Relaxed structures: V3Co5

In V3Co5, a fraction x of the V atoms was replaced by Ta. Every composition used one cell of 16 atoms with 6 of these sites, and the atoms and the lattice relaxed.

V3Co5 (Cmmm), spin-polarized, relaxed in PBEsol:
{"group": "Cmmm", "cell": {"a": 6.845, "b": 7.213, "c": 3.531}, "sites": [["Co", "2b", 0, 0.5, 0], ["Co", "4e", 0.25, 0.25, 0], ["Co", "4h", 0.2407, 0, 0.5], ["V", "2a", 0, 0, 0], ["V", "4j", 0, 0.2747, 0.5]]}

TaV2Co5 (Cmmm), relaxed in PBEsol:
{"group": "Cmmm", "cell": {"a": 6.982, "b": 7.38, "c": 3.59}, "sites": [["Co", "2b", 0, 0.5, 0], ["Co", "4e", 0.25, 0.25, 0], ["Co", "4h", 0.2496, 0, 0.5], ["Ta", "2a", 0, 0, 0], ["V", "4j", 0, 0.2853, 0.5]]}

TaV2Co5 (Cmmm), relaxed in r2SCAN:
{"group": "Cmmm", "cell": {"a": 6.981, "b": 7.429, "c": 3.609}, "sites": [["Co", "2b", 0, 0.5, 0], ["Co", "4e", 0.25, 0.25, 0], ["Co", "4h", 0.2474, 0, 0.5], ["Ta", "2a", 0, 0, 0], ["V", "4j", 0, 0.2874, 0.5]]}

Ta3V3Co10 (Imm2), relaxed in r2SCAN:
{"group": "Imm2", "cell": {"a": 6.786, "b": 7.447, "c": 7.576}, "sites": [["Co", "4c", 0.2154, 0, 0.0022], ["Co", "4c", 0.2261, 0.5, 0.9936], ["Co", "4d", 0, 0.2434, 0.4956], ["Co", "8e", 0.2446, 0.2457, 0.2499], ["Ta", "2a", 0, 0, 0.7189], ["Ta", "2b", 0, 0.5, 0.2861], ["Ta", "2b", 0, 0.5, 0.7152], ["V", "2a", 0, 0, 0.2873], ["V", "4d", 0, 0.2492, 0.0051]]}

Ta5VCo10 (Immm), spin-polarized, relaxed in r2SCAN (doubtful):
{"group": "Immm", "cell": {"a": 6.404, "b": 7.82, "c": 8.298}, "sites": [["Co", "2b", 0, 0.5, 0.5], ["Co", "2d", 0, 0.5, 0], ["Co", "8m", 0.2052, 0, 0.2578], ["Co", "8n", 0.2437, 0.2453, 0.5], ["Ta", "2a", 0, 0, 0], ["Ta", "8l", 0, 0.2892, 0.2497], ["V", "2c", 0, 0, 0.5]]}

Ta3Co5 (Cmmm), relaxed in PBEsol:
{"group": "Cmmm", "cell": {"a": 6.885, "b": 7.731, "c": 3.829}, "sites": [["Co", "2b", 0, 0.5, 0], ["Co", "4e", 0.25, 0.25, 0], ["Co", "4h", 0.2273, 0, 0.5], ["Ta", "2a", 0, 0, 0], ["Ta", "4j", 0, 0.2889, 0.5]]}
